Relaxed structures: TiTaAl4

One point defect at a time was put into TiTaAl4: H interstitial; N interstitial. The perfect cell has 36 atoms. Its lattice was held, and the atoms relaxed.

TiTaAl4 (Cmcm), relaxed in PBEsol:
{"group": "Cmcm", "cell": {"a": 3.895, "b": 12.152, "c": 7.944}, "sites": [["Al", "4a", 0, 0, 0], ["Al", "4c", 0, 0.4987, 0.25], ["Al", "8f", 0, 0.3267, 0.0018], ["Ta", "4c", 0, 0.1556, 0.25], ["Ti", "4c", 0, 0.1555, 0.75]]}

TiTaAl4 (Cmcm), relaxed in r2SCAN+SOC:
{"group": "Cmcm", "cell": {"a": 3.907, "b": 12.169, "c": 7.969}, "sites": [["Al", "4a", 0, 0, 0], ["Al", "4c", 0, 0.4988, 0.25], ["Al", "8f", 0, 0.327, 0.0015], ["Ta", "4c", 0, 0.1555, 0.25], ["Ti", "4c", 0, 0.1554, 0.75]]}

A neutral H interstitial in TiTaAl4 (Cmcm), 36-atom cell, relaxed in r2SCAN:
{"group": "Amm2", "cell": {"a": 7.97, "b": 11.722, "c": 12.171}, "sites": [["Al", "2a", 0, 0, 0.4999], ["Al", "2b", 0.5, 0, 0.4988], ["Al", "4c", 0.2506, 0, 0.9951], ["Al", "4c", 0.2514, 0, 0.6699], ["Al", "4c", 0.2567, 0, 0.3245], ["Al", "4d", 0, 0.1672, 0.9944], ["Al", "4e", 0.5, 0.1666, 0.9974], ["Al", "8f", 0.2481, 0.1671, 0.8233], ["Al", "8f", 0.2499, 0.1665, 0.4968], ["Al", "8f", 0.252, 0.1665, 0.169], ["H", "2a", 0, 0, 0.3031], ["Ta", "2a", 0, 0, 0.1487], ["Ta", "2b", 0.5, 0, 0.8402], ["Ta", "4d", 0, 0.1678, 0.6526], ["Ta", "4e", 0.5, 0.1671, 0.3413], ["Ti", "2a", 0, 0, 0.841], ["Ti", "2b", 0.5, 0, 0.1513], ["Ti", "4d", 0, 0.1648, 0.342], ["Ti", "4e", 0.5, 0.167, 0.6522]]}

A neutral H interstitial in TiTaAl4 (Cmcm), 36-atom cell, relaxed in PBEsol:
{"group": "Amm2", "cell": {"a": 7.944, "b": 11.684, "c": 12.152}, "sites": [["Al", "2a", 0, 0, 0.4997], ["Al", "2b", 0.5, 0, 0.4988], ["Al", "4c", 0.2506, 0, 0.9951], ["Al", "4c", 0.2516, 0, 0.6701], ["Al", "4c", 0.2572, 0, 0.3242], ["Al", "4d", 0, 0.1672, 0.9943], ["Al", "4e", 0.5, 0.1665, 0.9976], ["Al", "8f", 0.2479, 0.167, 0.8231], ["Al", "8f", 0.25, 0.1665, 0.4968], ["Al", "8f", 0.2522, 0.1665, 0.1693], ["H", "2a", 0, 0, 0.3037], ["Ta", "2a", 0, 0, 0.1488], ["Ta", "2b", 0.5, 0, 0.8401], ["Ta", "4d", 0, 0.1678, 0.6526], ["Ta", "4e", 0.5, 0.1675, 0.3412], ["Ti", "2a", 0, 0, 0.8409], ["Ti", "2b", 0.5, 0, 0.1513], ["Ti", "4d", 0, 0.1648, 0.342], ["Ti", "4e", 0.5, 0.167, 0.6522]]}

A neutral H interstitial in TiTaAl4 (Cmcm), 36-atom cell, relaxed in r2SCAN+SOC:
{"group": "Amm2", "cell": {"a": 7.969, "b": 11.721, "c": 12.169}, "sites": [["Al", "2a", 0, 0, 0.5], ["Al", "2b", 0.5, 0, 0.4988], ["Al", "4c", 0.2507, 0, 0.9951], ["Al", "4c", 0.2513, 0, 0.6699], ["Al", "4c", 0.2568, 0, 0.3245], ["Al", "4d", 0, 0.1671, 0.9944], ["Al", "4e", 0.5, 0.1666, 0.9974], ["Al", "8f", 0.2481, 0.1671, 0.8233], ["Al", "8f", 0.2499, 0.1665, 0.4968], ["Al", "8f", 0.252, 0.1665, 0.169], ["H", "2a", 0, 0, 0.3029], ["Ta", "2a", 0, 0, 0.1486], ["Ta", "2b", 0.5, 0, 0.8402], ["Ta", "4d", 0, 0.1679, 0.6526], ["Ta", "4e", 0.5, 0.1671, 0.3414], ["Ti", "2a", 0, 0, 0.841], ["Ti", "2b", 0.5, 0, 0.1513], ["Ti", "4d", 0, 0.1648, 0.342], ["Ti", "4e", 0.5, 0.167, 0.6522]]}

A neutral N interstitial in TiTaAl4 (Cmcm), 36-atom cell, relaxed in r2SCAN:
{"group": "Amm2", "cell": {"a": 7.97, "b": 11.722, "c": 12.171}, "sites": [["Al", "2a", 0, 0, 0.4944], ["Al", "2b", 0.5, 0, 0.4984], ["Al", "4c", 0.2499, 0, 0.9955], ["Al", "4c", 0.2522, 0, 0.324], ["Al", "4c", 0.2542, 0, 0.6672], ["Al", "4d", 0, 0.165, 0.995], ["Al", "4e", 0.5, 0.1662, 0.9972], ["Al", "8f", 0.2507, 0.1652, 0.8227], ["Al", "8f", 0.2515, 0.1675, 0.4966], ["Al", "8f", 0.2529, 0.1683, 0.1676], ["N", "2a", 0, 0, 0.333], ["Ta", "2a", 0, 0, 0.1494], ["Ta", "2b", 0.5, 0, 0.8412], ["Ta", "4d", 0, 0.1663, 0.6502], ["Ta", "4e", 0.5, 0.1659, 0.3407], ["Ti", "2a", 0, 0, 0.8375], ["Ti", "2b", 0.5, 0, 0.1536], ["Ti", "4d", 0, 0.1754, 0.3408], ["Ti", "4e", 0.5, 0.1664, 0.6513]]}

A neutral N interstitial in TiTaAl4 (Cmcm), 36-atom cell, relaxed in PBEsol:
{"group": "Amm2", "cell": {"a": 7.944, "b": 11.684, "c": 12.152}, "sites": [["Al", "2a", 0, 0, 0.4944], ["Al", "2b", 0.5, 0, 0.4987], ["Al", "4c", 0.2499, 0, 0.9956], ["Al", "4c", 0.2541, 0, 0.3235], ["Al", "4c", 0.2546, 0, 0.6678], ["Al", "4d", 0, 0.1651, 0.9949], ["Al", "4e", 0.5, 0.1663, 0.9973], ["Al", "8f", 0.2503, 0.1653, 0.8225], ["Al", "8f", 0.2514, 0.1674, 0.4965], ["Al", "8f", 0.253, 0.1684, 0.1679], ["N", "2a", 0, 0, 0.3315], ["Ta", "2a", 0, 0, 0.1499], ["Ta", "2b", 0.5, 0, 0.8412], ["Ta", "4d", 0, 0.1661, 0.6504], ["Ta", "4e", 0.5, 0.1662, 0.3406], ["Ti", "2a", 0, 0, 0.8376], ["Ti", "2b", 0.5, 0, 0.1536], ["Ti", "4d", 0, 0.1745, 0.3407], ["Ti", "4e", 0.5, 0.1664, 0.6512]]}

A neutral N interstitial in TiTaAl4 (Cmcm), 36-atom cell, relaxed in r2SCAN+SOC:
{"group": "Amm2", "cell": {"a": 7.969, "b": 11.721, "c": 12.169}, "sites": [["Al", "2a", 0, 0, 0.4944], ["Al", "2b", 0.5, 0, 0.4984], ["Al", "4c", 0.2499, 0, 0.9956], ["Al", "4c", 0.2523, 0, 0.3239], ["Al", "4c", 0.2542, 0, 0.6672], ["Al", "4d", 0, 0.165, 0.995], ["Al", "4e", 0.5, 0.1663, 0.9971], ["Al", "8f", 0.2507, 0.1652, 0.8227], ["Al", "8f", 0.2515, 0.1676, 0.4965], ["Al", "8f", 0.2529, 0.1683, 0.1676], ["N", "2a", 0, 0, 0.333], ["Ta", "2a", 0, 0, 0.1495], ["Ta", "2b", 0.5, 0, 0.8411], ["Ta", "4d", 0, 0.1663, 0.6502], ["Ta", "4e", 0.5, 0.1658, 0.3407], ["Ti", "2a", 0, 0, 0.8374], ["Ti", "2b", 0.5, 0, 0.1536], ["Ti", "4d", 0, 0.1753, 0.3408], ["Ti", "4e", 0.5, 0.1663, 0.6513]]}
